Relaxed structures: Pt4GeSi3

In Pt4GeSi3, every Pt atom was replaced by Ni, Ru or Pd. Each began in the structure of Pt4GeSi3, and the atoms and the lattice relaxed within its symmetry.

Pd4GeSi3 (Pm), relaxed in PBEsol (GPAW):
{"group": "Pm", "cell": {"a": 5.643, "b": 3.446, "c": 6.135, "beta": 90.04}, "sites": [["Ge", "1b", 0.8212, 0.5, 0.4243], ["Pd", "1a", 0.0105, 0, 0.1829], ["Pd", "1a", 0.4971, 0, 0.307], ["Pd", "1b", 0.4915, 0.5, 0.6957], ["Pd", "1b", 0.9972, 0.5, 0.8125], ["Si", "1a", 0.1809, 0, 0.5766], ["Si", "1a", 0.6803, 0, 0.9274], ["Si", "1b", 0.3211, 0.5, 0.0736]]}

Ru4GeSi3 (Pm), held on the lattice of Pt4GeSi3, relaxed in PBEsol (GPAW):
{"group": "Pm", "cell": {"a": 5.636, "b": 3.618, "c": 5.992, "beta": 90.13}, "sites": [["Ge", "1b", 0.8146, 0.5, 0.4149], ["Ru", "1a", 0.0155, 0, 0.1917], ["Ru", "1a", 0.5014, 0, 0.298], ["Ru", "1b", 0.4873, 0.5, 0.7032], ["Ru", "1b", 0.9929, 0.5, 0.806], ["Si", "1a", 0.186, 0, 0.5858], ["Si", "1a", 0.6837, 0, 0.917], ["Si", "1b", 0.3185, 0.5, 0.0833]]}
